Relaxed structures: GeO2

Biaxial strain was applied to GeO2 in the (0001) plane. Positive strain is tensile. The atoms and the rest of the lattice relaxed, so that the only stress is the imposed one.

GeO2 (P3221), relaxed in LAK (VASP):
{"group": "P3_221", "cell": {"a": 5.011, "c": 5.734}, "sites": [["Ge", "3b", 0, 0.4469, "5/6"], ["O", "6c", 0.0851, 0.6913, 0.0796]]}

GeO2 (P3221), +1% biaxial strain in the (0001) plane, relaxed in PBEsol (VASP):
{"group": "P3_221", "cell": {"a": 5.037, "c": 5.665}, "sites": [["Ge", "3b", 0, 0.4524, "5/6"], ["O", "6c", 0.0947, 0.6983, 0.0779]]}

GeO2 (P3221), +1% biaxial strain in the (0001) plane, relaxed in LAK (VASP):
{"group": "P3_221", "cell": {"a": 5.06, "c": 5.704}, "sites": [["Ge", "3b", 0, 0.4482, "5/6"], ["O", "6c", 0.0899, 0.6941, 0.0791]]}

GeO2 (P3221), +2% biaxial strain in the (0001) plane, relaxed in PBEsol (VASP):
{"group": "P3_221", "cell": {"a": 5.087, "c": 5.639}, "sites": [["Ge", "3b", 0, 0.4541, "5/6"], ["O", "6c", 0.0999, 0.7016, 0.0768]]}

GeO2 (P3221), +2% biaxial strain in the (0001) plane, relaxed in LAK (VASP):
{"group": "P3_221", "cell": {"a": 5.11, "c": 5.675}, "sites": [["Ge", "3b", 0, 0.4498, "5/6"], ["O", "6c", 0.0949, 0.6971, 0.0784]]}

GeO2 (P3221), +3% biaxial strain in the (0001) plane, relaxed in PBEsol (VASP):
{"group": "P3_221", "cell": {"a": 5.137, "c": 5.612}, "sites": [["Ge", "3b", 0, 0.4558, "5/6"], ["O", "6c", 0.105, 0.705, 0.0756]]}

GeO2 (P3221), +3% biaxial strain in the (0001) plane, relaxed in LAK (VASP):
{"group": "P3_221", "cell": {"a": 5.16, "c": 5.646}, "sites": [["Ge", "3b", 0, 0.4515, "5/6"], ["O", "6c", 0.0999, 0.7003, 0.0775]]}

GeO2 (P3221), +3% biaxial strain in the (0001) plane, other dimensions held, relaxed in PBEsol (VASP):
{"group": "P3_221", "cell": {"a": 5.137, "c": 5.691}, "sites": [["Ge", "3b", 0, 0.458, "5/6"], ["O", "6c", 0.1079, 0.7068, 0.073]]}

GeO2 (P3221), +3% biaxial strain in the (0001) plane, other dimensions held, relaxed in LAK (VASP):
{"group": "P3_221", "cell": {"a": 5.16, "c": 5.734}, "sites": [["Ge", "3b", 0, 0.4541, "5/6"], ["O", "6c", 0.1032, 0.7023, 0.0747]]}
